Relaxed structures: Hg12Zn6TeS11Se6

A second Te atom was put on S sites at different distances from the first, in Te-doped Hg2ZnS2Se. All runs used one cell of 36 atoms, in which the atoms and the lattice relaxed.

Hg12Zn6TeS11Se6 (Cm), relaxed in HSE06:
{"group": "Cm", "cell": {"a": 13.785, "b": 12.403, "c": 11.828, "beta": 115.46}, "sites": [["Hg", "2a", 0.1624, 0.5, 0.8481], ["Hg", "2a", 0.171, 0.5, 0.3224], ["Hg", "2a", 0.3383, 0, 0.6748], ["Hg", "2a", 0.4922, 0.5, 0.4858], ["Hg", "4b", 0.1606, 0.1756, 0.3281], ["Hg", "4b", 0.1662, 0.166, 0.8502], ["Hg", "4b", 0.3378, 0.3333, 0.6723], ["Hg", "4b", 0.4885, 0.1639, 0.4883], ["S", "2a", 0.0015, 0.5, 0.3634], ["S", "2a", 0.3306, 0.5, 0.539], ["S", "2a", 0.4972, 0, 0.8939], ["S", "4b", 0.1709, 0.3351, 0.1905], ["S", "4b", 0.3281, 0.1672, 0.5405], ["S", "4b", 0.4887, 0.3306, 0.3609], ["S", "4b", 0.497, 0.3327, 0.8899], ["Se", "2a", 0.16, 0, 0.7071], ["Se", "2a", 0.3434, 0.5, 0.0557], ["Se", "4b", 0.16, 0.3333, 0.7075], ["Se", "4b", 0.3507, 0.169, 0.055], ["Te", "2a", 0.1737, 0, 0.1923], ["Zn", "2a", 0.3555, 0, 0.1682], ["Zn", "2a", 0.4912, 0.5, 0.9885], ["Zn", "4b", 0.0079, 0.3323, 0.0032], ["Zn", "4b", 0.3349, 0.3327, 0.169]]}

Hg12Zn6TeS11Se6 (Cm), relaxed in PBEsol:
{"group": "Cm", "cell": {"a": 13.66, "b": 12.247, "c": 11.759, "beta": 115.56}, "sites": [["Hg", "2a", 0.162, 0.5, 0.8493], ["Hg", "2a", 0.1716, 0.5, 0.3218], ["Hg", "2a", 0.339, 0, 0.676], ["Hg", "2a", 0.4918, 0.5, 0.4845], ["Hg", "4b", 0.1606, 0.1764, 0.3277], ["Hg", "4b", 0.1658, 0.1659, 0.8517], ["Hg", "4b", 0.3381, 0.3337, 0.6733], ["Hg", "4b", 0.4873, 0.1636, 0.4873], ["S", "2a", 0.0019, 0.5, 0.3624], ["S", "2a", 0.3306, 0.5, 0.5389], ["S", "2a", 0.4968, 0, 0.8958], ["S", "4b", 0.1716, 0.3349, 0.1889], ["S", "4b", 0.3274, 0.1671, 0.5404], ["S", "4b", 0.4881, 0.3303, 0.3592], ["S", "4b", 0.4967, 0.3327, 0.8916], ["Se", "2a", 0.1593, 0, 0.7068], ["Se", "2a", 0.3443, 0.5, 0.0566], ["Se", "4b", 0.1591, 0.3332, 0.7071], ["Se", "4b", 0.352, 0.1691, 0.0556], ["Te", "2a", 0.1748, 0, 0.1911], ["Zn", "2a", 0.3564, 0, 0.168], ["Zn", "2a", 0.4913, 0.5, 0.9893], ["Zn", "4b", 0.0086, 0.3322, 0.0036], ["Zn", "4b", 0.3349, 0.3325, 0.1683]]}

Hg12Zn6TeS11Se6 (Cm), relaxed in r2SCAN:
{"group": "Cm", "cell": {"a": 13.753, "b": 12.34, "c": 11.858, "beta": 115.53}, "sites": [["Hg", "2a", 0.0072, 0, 0.5151], ["Hg", "2a", 0.1609, 0.5, 0.3228], ["Hg", "2a", 0.3268, 0, 0.6782], ["Hg", "2a", 0.3372, 0, 0.1505], ["Hg", "4b", 0.0136, 0.3374, 0.5129], ["Hg", "4b", 0.1619, 0.1664, 0.3262], ["Hg", "4b", 0.3336, 0.3337, 0.1477], ["Hg", "4b", 0.3406, 0.3239, 0.6733], ["S", "2a", 0.0028, 0.5, 0.1036], ["S", "2a", 0.1692, 0, 0.4609], ["S", "2a", 0.498, 0, 0.6386], ["S", "4b", 0.0034, 0.1673, 0.1078], ["S", "4b", 0.0129, 0.17, 0.6412], ["S", "4b", 0.1734, 0.333, 0.4597], ["S", "4b", 0.3283, 0.1651, 0.8123], ["Se", "2a", 0.155, 0, 0.9432], ["Se", "2a", 0.341, 0.5, 0.2925], ["Se", "4b", 0.1474, 0.331, 0.9439], ["Se", "4b", 0.3415, 0.1668, 0.2932], ["Te", "2a", 0.3248, 0.5, 0.8088], ["Zn", "2a", 0.0082, 0, 0.0103], ["Zn", "2a", 0.1431, 0.5, 0.8322], ["Zn", "4b", 0.1649, 0.1674, 0.8322], ["Zn", "4b", 0.4914, 0.1677, 0.9963]]}

Hg12Zn6TeS11Se6 (Cm), relaxed in r2SCAN+rVV10:
{"group": "Cm", "cell": {"a": 13.676, "b": 12.26, "c": 11.806, "beta": 115.55}, "sites": [["Hg", "2a", 0.0059, 0, 0.5148], ["Hg", "2a", 0.1605, 0.5, 0.3222], ["Hg", "2a", 0.3253, 0, 0.6778], ["Hg", "2a", 0.3363, 0, 0.1505], ["Hg", "4b", 0.0149, 0.3386, 0.5129], ["Hg", "4b", 0.162, 0.1664, 0.3262], ["Hg", "4b", 0.3333, 0.3336, 0.1467], ["Hg", "4b", 0.342, 0.3232, 0.674], ["S", "2a", 0.0025, 0.5, 0.1038], ["S", "2a", 0.1685, 0, 0.4606], ["S", "2a", 0.4968, 0, 0.6385], ["S", "4b", 0.0036, 0.1673, 0.108], ["S", "4b", 0.0134, 0.1705, 0.6408], ["S", "4b", 0.1747, 0.3332, 0.4602], ["S", "4b", 0.3283, 0.1651, 0.8128], ["Se", "2a", 0.1544, 0, 0.9428], ["Se", "2a", 0.3408, 0.5, 0.2919], ["Se", "4b", 0.1469, 0.3309, 0.9437], ["Se", "4b", 0.342, 0.1672, 0.2937], ["Te", "2a", 0.3242, 0.5, 0.8082], ["Zn", "2a", 0.0077, 0, 0.0101], ["Zn", "2a", 0.1426, 0.5, 0.8319], ["Zn", "4b", 0.1649, 0.1675, 0.8323], ["Zn", "4b", 0.4914, 0.1676, 0.997]]}

Hg6Zn3TeS5Se3 (P1), close pair, relaxed in HSE06:
36
Lattice="-6.9205 -6.2508 0.0256 -6.9253 6.2561 0.0261 5.0748 -0.0023 -10.7706" pbc="T T T"
Zn -1.732 2.093 -10.695
Zn -1.797 -1.896 -10.61
Se -4.239 -2.078 -10.108
Se 2.567 -0.031 -10.133
Se -4.161 2.122 -10.103
Zn -4.994 -4.156 -8.896
Zn -4.739 0.025 -8.906
Zn -5.027 4.153 -8.891
S -0.446 2.066 -8.685
S -0.473 -2.043 -8.647
Te -7.371 -0.003 -8.625
Hg -1.141 0.023 -7.275
Hg -1.31 -4.058 -7.225
Hg -1.303 4.053 -7.222
S -3.844 4.132 -6.853
S -3.843 -4.136 -6.85
S -3.69 0.014 -6.827
Hg -4.457 -2.05 -5.484
Hg 2.523 -0.004 -5.534
Hg -4.527 2.057 -5.505
S -6.947 -2.069 -4.962
S 0.014 -0.022 -5.002
S -6.994 2.088 -4.923
Hg -0.648 2.077 -3.687
Hg -7.476 -0.023 -3.491
Hg -7.471 4.178 -3.522
Se -3.169 -2.055 -3.154
Se -3.269 2.088 -3.163
Se -10.092 -0.022 -3.131
Hg -10.741 -2.071 -1.582
Hg -3.873 0.004 -1.638
Hg -10.609 2.082 -1.6
Te -6.411 -4.164 -1.165
S -6.386 4.095 -1.174
S -6.406 0.056 -1.122
Zn -7.058 6.032 -0.013

Hg6Zn3TeS5Se3 (P1), close pair, relaxed in PBEsol:
36
Lattice="-6.8624 -6.1878 0.0314 -6.8527 6.177 0.0419 5.044 -0.0051 -10.7031" pbc="T T T"
Zn -1.692 2.056 -10.61
Zn -1.759 -1.888 -10.527
Se 2.566 -0.037 -10.051
Se -4.17 -2.068 -10.021
Se -4.09 2.087 -10.014
Zn -4.93 -4.12 -8.837
Zn -4.67 0.014 -8.839
Zn -4.959 4.088 -8.821
S -0.441 -2.031 -8.6
Te -7.271 -0.015 -8.566
S -0.406 2.039 -8.641
Hg -1.289 -4.01 -7.172
Hg -1.108 0.019 -7.234
Hg -1.278 3.989 -7.175
S -3.801 -4.096 -6.813
S -3.635 0.004 -6.785
S -3.793 4.07 -6.809
Hg -4.415 -2.032 -5.451
Hg 2.511 -0.006 -5.515
Hg -4.484 2.015 -5.471
S 0.022 -0.023 -4.97
S -6.883 -2.052 -4.922
S -6.928 2.053 -4.872
Hg -0.646 2.051 -3.663
Hg -7.387 4.131 -3.473
Hg -7.394 -0.033 -3.441
Se -3.145 -2.035 -3.131
Se -10 -0.041 -3.095
Se -3.244 2.062 -3.134
Hg -3.844 -0.002 -1.607
Hg -10.504 2.043 -1.564
Hg -10.654 -2.059 -1.535
Te -6.366 -4.13 -1.136
S -6.356 0.046 -1.084
S -6.331 4.035 -1.137
Zn -6.989 5.947 0.011

Hg6Zn3TeS5Se3 (P1), close pair, relaxed in r2SCAN:
36
Lattice="-6.901 -6.2218 0.0376 -6.9068 6.2282 0.0373 5.0789 -0.0021 -10.8029" pbc="T T T"
Zn -1.706 2.085 -10.709
Zn -1.766 -1.889 -10.628
Se -4.188 -2.066 -10.106
Se 2.595 -0.031 -10.144
Se -4.116 2.113 -10.102
Zn -4.956 -4.136 -8.919
Zn -4.694 0.027 -8.917
Zn -4.99 4.134 -8.912
S -0.433 -2.035 -8.695
S -0.405 2.062 -8.734
Te -7.314 -0.001 -8.64
Hg -1.305 -4.03 -7.254
Hg -1.092 0.028 -7.302
Hg -1.305 4.029 -7.25
S -3.835 -4.11 -6.878
S -3.65 0.013 -6.856
S -3.838 4.107 -6.88
Hg 2.542 0 -5.557
Hg -4.447 -2.027 -5.491
Hg -4.548 2.026 -5.537
S -6.935 -2.056 -4.968
S 0.025 -0.026 -5.015
S -6.998 2.074 -4.919
Hg -0.674 2.064 -3.701
Hg -7.439 -0.034 -3.452
Hg -7.433 4.165 -3.496
Se -3.161 -2.046 -3.158
Se -3.291 2.084 -3.176
Se -10.067 -0.024 -3.117
Hg -3.849 0.006 -1.621
Hg -10.581 2.074 -1.565
Hg -10.71 -2.061 -1.54
Te -6.409 -4.143 -1.158
S -6.394 0.059 -1.084
S -6.38 4.077 -1.137
Zn -7.031 6.011 0.011

Hg6Zn3TeS5Se3 (P1), close pair, relaxed in r2SCAN+rVV10:
36
Lattice="-6.8597 -6.179 0.0396 -6.8667 6.1867 0.0398 5.0526 -0.003 -10.7551" pbc="T T T"
Zn -1.691 2.072 -10.664
Zn -1.746 -1.881 -10.585
Se -4.152 -2.054 -10.054
Se 2.59 -0.029 -10.092
Se -4.083 2.1 -10.052
Zn -4.923 -4.107 -8.878
Zn -4.659 0.027 -8.871
Zn -4.958 4.104 -8.869
S -0.425 -2.023 -8.659
S -0.399 2.05 -8.698
Te -7.262 0.001 -8.594
Hg -1.069 0.03 -7.266
Hg -1.311 -3.994 -7.228
Hg -1.312 3.995 -7.224
S -3.819 -4.078 -6.841
S -3.614 0.009 -6.82
S -3.823 4.074 -6.84
Hg -4.424 -2.008 -5.451
Hg 2.549 0.001 -5.523
Hg -4.556 1.994 -5.528
S -6.901 -2.041 -4.951
S 0.036 -0.026 -4.991
S -6.981 2.053 -4.895
Hg -0.701 2.047 -3.696
Hg -7.368 4.14 -3.476
Hg -7.377 -0.048 -3.419
Se -3.297 2.079 -3.172
Se -3.132 -2.029 -3.142
Se -9.999 -0.024 -3.092
Hg -3.809 0.011 -1.609
Hg -10.642 -2.043 -1.516
Hg -10.516 2.066 -1.55
Te -6.376 -4.113 -1.167
S -6.347 0.06 -1.075
S -6.34 4.052 -1.129
Zn -6.983 5.979 0.013

Hg6Zn3TeS5Se3 (P1), middle pair, relaxed in HSE06:
36
Lattice="-6.9359 -6.2353 0.0206 -6.939 6.2388 0.0218 5.0783 -0.0024 -10.7658" pbc="T T T"
Zn -1.757 -2.096 -10.719
Zn -1.803 2.092 -10.722
Se -4.2 -2.099 -10.19
Se 2.63 -0.015 -10.205
Se -4.227 2.103 -10.153
Zn 1.824 2.083 -9.123
Zn -4.698 -0.017 -8.938
Zn -4.979 4.16 -8.934
S -0.408 -2.023 -8.73
Te -7.325 -0.019 -8.696
S -0.508 2.062 -8.73
Hg -1.122 0.002 -7.287
Hg -7.994 2.214 -7.2
Hg -1.292 4.083 -7.22
S -3.839 4.079 -6.872
Te -3.804 -4.14 -6.842
S -3.677 0.026 -6.845
Hg -4.557 -1.922 -5.405
Hg -4.417 2.035 -5.445
Hg -4.495 6.073 -5.414
S -7.043 -2.051 -4.895
S -0.063 -0.029 -4.94
S -6.908 2.089 -4.872
Hg -7.507 -4.155 -3.511
Hg -7.568 0.029 -3.459
Hg -7.573 4.139 -3.488
Se -3.253 -2.07 -3.094
Se -10.183 -0.004 -3.068
Se -3.207 2.078 -3.101
Hg -3.89 -4.161 -1.586
Hg -3.946 0.001 -1.622
Hg -3.903 4.166 -1.6
S -6.423 -4.147 -1.169
S -6.435 4.147 -1.167
S -6.451 0.006 -1.121
Zn -0.059 0.004 -0.137

Hg6Zn3TeS5Se3 (P1), middle pair, relaxed in PBEsol:
36
Lattice="-6.8744 -6.1564 0.0324 -6.8792 6.1617 0.0319 5.0511 -0.0015 -10.7017" pbc="T T T"
Zn -1.717 -2.068 -10.641
Zn -1.766 2.068 -10.645
Se -4.131 -2.071 -10.108
Se 2.634 -0.012 -10.131
Se -4.161 2.078 -10.072
Zn 1.827 2.062 -9.069
Zn -4.63 -0.015 -8.874
Zn -4.918 4.109 -8.875
S -0.372 -1.996 -8.693
S -0.474 2.04 -8.689
Te -7.228 -0.018 -8.639
Hg -1.086 0.003 -7.246
Hg -1.269 4.019 -7.178
Hg -7.901 2.199 -7.143
Te -3.757 -4.084 -6.797
S -3.622 0.024 -6.808
S -3.796 4.022 -6.841
Hg -4.528 -1.878 -5.366
Hg -4.375 2.002 -5.408
Hg -4.453 5.982 -5.381
S -6.989 -2.02 -4.854
S -0.059 -0.031 -4.91
S -6.842 2.066 -4.83
Hg -7.429 -4.106 -3.468
Hg -7.499 0.037 -3.412
Hg -7.507 4.089 -3.44
Se -3.232 -2.043 -3.071
Se -3.177 2.056 -3.075
Se -10.101 -0.003 -3.033
Hg -3.866 -4.109 -1.553
Hg -3.922 0.008 -1.59
Hg -3.883 4.113 -1.564
S -6.378 -4.094 -1.135
S -6.407 0.008 -1.086
S -6.392 4.097 -1.131
Zn -0.058 0.006 -0.128

Hg6Zn3TeS5Se3 (P1), middle pair, relaxed in r2SCAN:
36
Lattice="-6.9189 -6.2022 0.0342 -6.9236 6.2075 0.0368 5.0885 -0.0042 -10.8" pbc="T T T"
Zn -1.727 -2.085 -10.737
Zn -1.768 2.079 -10.739
Se -4.149 -2.089 -10.192
Se 2.661 -0.017 -10.223
Se -4.173 2.09 -10.155
Zn 1.862 2.07 -9.149
Zn -4.651 -0.018 -8.954
Zn -4.943 4.136 -8.96
S -0.365 -2.013 -8.785
S -0.457 2.057 -8.783
Te -7.267 -0.013 -8.712
Hg -1.069 0.01 -7.319
Hg -1.289 4.062 -7.255
Hg -1.03 -3.99 -7.24
S -3.634 0.024 -6.88
S -3.832 4.035 -6.906
Te -3.783 -4.122 -6.848
Hg -4.573 -1.891 -5.431
Hg -4.386 1.995 -5.434
Hg -4.474 6.009 -5.428
S -0.061 -0.036 -4.954
S -7.047 -2.03 -4.897
S -6.881 2.081 -4.867
Hg -7.46 -4.135 -3.499
Hg -7.575 4.112 -3.463
Hg -7.561 0.045 -3.43
Se -3.269 -2.058 -3.104
Se -3.188 2.074 -3.091
Se -10.178 0 -3.049
Hg -3.885 -4.131 -1.552
Hg -3.943 0.005 -1.603
Hg -3.908 4.148 -1.566
S -6.423 -4.125 -1.136
S -6.45 0.008 -1.089
S -6.44 4.127 -1.135
Zn -0.057 0.003 -0.126

Hg6Zn3TeS5Se3 (P1), middle pair, relaxed in r2SCAN+rVV10:
36
Lattice="-6.8783 -6.1602 0.0381 -6.8827 6.1651 0.0423 5.0661 -0.0055 -10.7536" pbc="T T T"
Zn -1.708 -2.069 -10.695
Zn -1.744 2.063 -10.697
Se 2.659 -0.02 -10.174
Se -4.111 -2.077 -10.138
Se -4.134 2.075 -10.105
Zn 1.867 2.054 -9.1
Zn -4.614 -0.018 -8.907
Zn -4.908 4.105 -8.919
S -0.357 -1.997 -8.752
Te -7.215 -0.009 -8.665
S -0.442 2.045 -8.747
Hg -1.038 0.014 -7.284
Hg -1.023 -3.95 -7.203
Hg -1.294 4.027 -7.238
S -3.813 3.982 -6.872
Te -3.758 -4.102 -6.797
S -3.593 0.021 -6.847
Hg -4.577 -1.864 -5.425
Hg -4.344 1.955 -5.376
Hg -4.435 5.935 -5.397
S -7.028 -2.004 -4.878
S -0.055 -0.041 -4.93
S -6.833 2.07 -4.84
Hg -7.382 -4.105 -3.489
Hg -7.525 0.06 -3.405
Hg -7.551 4.082 -3.438
Se -3.27 -2.045 -3.103
Se -3.145 2.067 -3.06
Se -10.127 0.003 -3.022
Hg -3.913 0.006 -1.592
Hg -3.861 -4.094 -1.532
Hg -3.889 4.121 -1.542
S -6.387 -4.096 -1.128
S -6.411 0.009 -1.084
S -6.408 4.099 -1.129
Zn -0.053 0.004 -0.126

Hg6Zn3TeS5Se3 (Cm), far pair, relaxed in HSE06:
{"group": "Cm", "cell": {"a": 13.845, "b": 12.511, "c": 11.893, "beta": 115.39}, "sites": [["Hg", "2a", 0.0123, 0, 0.5156], ["Hg", "2a", 0.1725, 0.5, 0.3424], ["Hg", "2a", 0.327, 0, 0.1552], ["Hg", "2a", 0.3319, 0, 0.6782], ["Hg", "4b", 0.0094, 0.3353, 0.512], ["Hg", "4b", 0.1598, 0.1678, 0.3288], ["Hg", "4b", 0.331, 0.334, 0.1513], ["Hg", "4b", 0.34, 0.3258, 0.671], ["S", "2a", 0.172, 0, 0.4618], ["S", "2a", 0.4999, 0, 0.6364], ["S", "4b", 0.0015, 0.1628, 0.1107], ["S", "4b", 0.0119, 0.1683, 0.6389], ["S", "4b", 0.1717, 0.3307, 0.4637], ["S", "4b", 0.3291, 0.1663, 0.8048], ["Se", "2a", 0.1535, 0, 0.9409], ["Se", "2a", 0.3444, 0.5, 0.2958], ["Se", "4b", 0.1514, 0.3286, 0.9417], ["Se", "4b", 0.3371, 0.1688, 0.2947], ["Te", "2a", 0.0048, 0.5, 0.1072], ["Te", "2a", 0.3261, 0.5, 0.8064], ["Zn", "2a", 0.0071, 0, 0.0103], ["Zn", "2a", 0.1449, 0.5, 0.8311], ["Zn", "4b", 0.1668, 0.1662, 0.829], ["Zn", "4b", 0.492, 0.1843, 0.9877]]}

Hg6Zn3TeS5Se3 (Cm), far pair, relaxed in PBEsol:
{"group": "Cm", "cell": {"a": 13.712, "b": 12.368, "c": 11.821, "beta": 115.47}, "sites": [["Hg", "2a", 0.0133, 0, 0.5175], ["Hg", "2a", 0.1738, 0.5, 0.3432], ["Hg", "2a", 0.327, 0, 0.1547], ["Hg", "2a", 0.331, 0, 0.6788], ["Hg", "4b", 0.0102, 0.336, 0.5128], ["Hg", "4b", 0.159, 0.1675, 0.3275], ["Hg", "4b", 0.331, 0.3342, 0.1495], ["Hg", "4b", 0.3406, 0.325, 0.6716], ["S", "2a", 0.1723, 0, 0.4616], ["S", "2a", 0.4994, 0, 0.6374], ["S", "4b", 0.0016, 0.1624, 0.1089], ["S", "4b", 0.0126, 0.1686, 0.6402], ["S", "4b", 0.1724, 0.3304, 0.464], ["S", "4b", 0.3285, 0.1664, 0.8064], ["Se", "2a", 0.1527, 0, 0.9399], ["Se", "2a", 0.3457, 0.5, 0.2961], ["Se", "4b", 0.1499, 0.3284, 0.9407], ["Se", "4b", 0.3377, 0.1693, 0.2948], ["Te", "2a", 0.0058, 0.5, 0.1065], ["Te", "2a", 0.3248, 0.5, 0.8072], ["Zn", "2a", 0.0069, 0, 0.009], ["Zn", "2a", 0.1439, 0.5, 0.8314], ["Zn", "4b", 0.1668, 0.1662, 0.8296], ["Zn", "4b", 0.4913, 0.1845, 0.9873]]}

Hg6Zn3TeS5Se3 (Cm), far pair, relaxed in r2SCAN:
{"group": "Cm", "cell": {"a": 13.809, "b": 12.456, "c": 11.921, "beta": 115.44}, "sites": [["Hg", "2a", 0.0142, 0, 0.518], ["Hg", "2a", 0.1747, 0.5, 0.3428], ["Hg", "2a", 0.3266, 0, 0.1545], ["Hg", "2a", 0.3301, 0, 0.6794], ["Hg", "4b", 0.0104, 0.3371, 0.5123], ["Hg", "4b", 0.1578, 0.168, 0.3261], ["Hg", "4b", 0.3298, 0.3339, 0.149], ["Hg", "4b", 0.3417, 0.3252, 0.6721], ["S", "2a", 0.1729, 0, 0.4615], ["S", "2a", 0.4995, 0, 0.6386], ["S", "4b", 0.0012, 0.1624, 0.1077], ["S", "4b", 0.0138, 0.169, 0.6407], ["S", "4b", 0.173, 0.3303, 0.4643], ["S", "4b", 0.3285, 0.1665, 0.8076], ["Se", "2a", 0.1522, 0, 0.9398], ["Se", "2a", 0.3471, 0.5, 0.2963], ["Se", "4b", 0.1492, 0.3285, 0.9402], ["Se", "4b", 0.3376, 0.1693, 0.2951], ["Te", "2a", 0.0058, 0.5, 0.1075], ["Te", "2a", 0.3246, 0.5, 0.8067], ["Zn", "2a", 0.0064, 0, 0.0082], ["Zn", "2a", 0.144, 0.5, 0.8313], ["Zn", "4b", 0.1666, 0.1661, 0.83], ["Zn", "4b", 0.4913, 0.1839, 0.9876]]}

Hg6Zn3TeS5Se3 (Cm), far pair, relaxed in r2SCAN+rVV10:
{"group": "Cm", "cell": {"a": 13.728, "b": 12.377, "c": 11.862, "beta": 115.43}, "sites": [["Hg", "2a", 0.0146, 0, 0.5184], ["Hg", "2a", 0.1761, 0.5, 0.344], ["Hg", "2a", 0.3263, 0, 0.1546], ["Hg", "2a", 0.3295, 0, 0.6794], ["Hg", "4b", 0.0104, 0.338, 0.5117], ["Hg", "4b", 0.1566, 0.1682, 0.3256], ["Hg", "4b", 0.3292, 0.3338, 0.1482], ["Hg", "4b", 0.3429, 0.3246, 0.6725], ["S", "2a", 0.1733, 0, 0.4612], ["S", "2a", 0.4989, 0, 0.6385], ["S", "4b", 0.0009, 0.1623, 0.1076], ["S", "4b", 0.0142, 0.1694, 0.6403], ["S", "4b", 0.1737, 0.3301, 0.4649], ["S", "4b", 0.3285, 0.1665, 0.8079], ["Se", "2a", 0.1519, 0, 0.9395], ["Se", "2a", 0.3478, 0.5, 0.2963], ["Se", "4b", 0.1487, 0.3285, 0.9398], ["Se", "4b", 0.3374, 0.1695, 0.2952], ["Te", "2a", 0.0065, 0.5, 0.1086], ["Te", "2a", 0.3241, 0.5, 0.8062], ["Zn", "2a", 0.006, 0, 0.0079], ["Zn", "2a", 0.1437, 0.5, 0.8314], ["Zn", "4b", 0.1668, 0.1661, 0.8301], ["Zn", "4b", 0.4913, 0.1836, 0.9882]]}

Hg2ZnS2Se (Cm), relaxed in HSE06:
{"group": "Cm", "cell": {"a": 13.66, "b": 4.112, "c": 11.772, "beta": 115.44}, "sites": [["Hg", "2a", 0.0082, 0, 0.5139], ["Hg", "2a", 0.1602, 0.5, 0.327], ["Hg", "2a", 0.3343, 0, 0.1495], ["Hg", "2a", 0.3361, 0, 0.6797], ["S", "2a", 0.0022, 0.5, 0.1054], ["S", "2a", 0.0075, 0.5, 0.6417], ["S", "2a", 0.1717, 0, 0.4632], ["S", "2a", 0.3293, 0.5, 0.8085], ["Se", "2a", 0.1522, 0, 0.9419], ["Se", "2a", 0.3394, 0.5, 0.2926], ["Zn", "2a", 0.165, 0.5, 0.8312], ["Zn", "2a", 0.4939, 0.5, 0.9954]]}

Hg2ZnS2Se (Cm), relaxed in r2SCAN+rVV10:
{"group": "Cm", "cell": {"a": 13.537, "b": 4.066, "c": 11.759, "beta": 115.5}, "sites": [["Hg", "2a", 0.0092, 0, 0.5144], ["Hg", "2a", 0.1589, 0.5, 0.3252], ["Hg", "2a", 0.3335, 0, 0.1471], ["Hg", "2a", 0.3366, 0, 0.6815], ["S", "2a", 0.0027, 0.5, 0.1032], ["S", "2a", 0.0085, 0.5, 0.6434], ["S", "2a", 0.1734, 0, 0.4639], ["S", "2a", 0.3285, 0.5, 0.8113], ["Se", "2a", 0.15, 0, 0.9404], ["Se", "2a", 0.3406, 0.5, 0.2927], ["Zn", "2a", 0.1645, 0.5, 0.8319], ["Zn", "2a", 0.4934, 0.5, 0.9952]]}
